Relaxed structures: MgGeO3

The amount of In in MgGeO3 was varied, by putting it in place of one Ge atom in cells of 30 and 20 atoms. In each cell the atoms and the lattice relaxed.

In substituting for Ge in MgGeO3 (C2/m), 16.7% In, spin-polarized, relaxed in PBEsol (VASP):
30
Lattice="1.3194 -3.0849 -5.7142 6.3237 4.6381 0.1105 6.3192 -4.632 0.1178" pbc="T T T"
O 3.239 -3.049 -5.176
O 9.592 -4.667 -5.063
O 9.37 -1.536 -5.035
Ge 6.173 -4.665 -4.433
Ge 12.501 -3.042 -4.38
In 6.253 -1.54 -4.424
O 7.131 -6.174 -4.158
O 7.258 -3.317 -4.102
O 7.252 0.24 -4.121
Mg 2.9 -1.547 -3.819
Mg 9.25 -3.116 -3.744
Mg 9.24 0.046 -3.744
O 4.9 -4.627 -3.214
O 11.228 -3.061 -3.167
O 4.803 -1.571 -3.056
O 2.695 0.003 -2.381
O 9.002 -1.531 -2.305
O 9.011 1.543 -2.242
Mg 4.704 -0.052 -1.782
Mg 4.696 -3.072 -1.717
Mg 11.044 -1.493 -1.719
O 6.831 -3.075 -1.297
O 6.82 -0.02 -1.302
O 6.829 3.108 -1.326
Ge 1.468 0.011 -1.135
Ge 7.809 -1.547 -1.018
Ge 7.761 1.545 -1.024
O 4.486 1.561 -0.664
O 4.402 -1.547 -0.388
O 10.784 0.011 -0.352

In substituting for Ge in MgGeO3 (C2/m), 25% In, spin-polarized, relaxed in PBEsol (VASP):
20
Lattice="0.0001 -6.2279 0.0014 6.3233 1.5569 0.0894 -1.344 -3.1152 5.7679" pbc="T T T"
O 1.963 -3.141 0.524
O 1.823 0.015 0.553
In 4.853 -4.673 1.256
Ge 4.891 -1.554 1.262
O 5.918 -2.955 1.594
O 5.937 -0.159 1.574
Mg 1.564 -4.657 1.898
Mg 1.608 -1.576 1.859
O 3.591 -1.549 2.456
O 3.442 -4.67 2.659
O 1.311 -6.247 3.332
O 1.36 -3.093 3.385
Mg 3.357 -6.188 3.936
Mg 3.381 -3.154 3.946
O -0.847 -7.786 4.346
O -0.822 -4.677 4.353
Ge 0.128 -6.24 4.625
Ge 0.124 -3.109 4.624
O 3.1 -7.782 5.067
O 3.111 -4.671 5.339
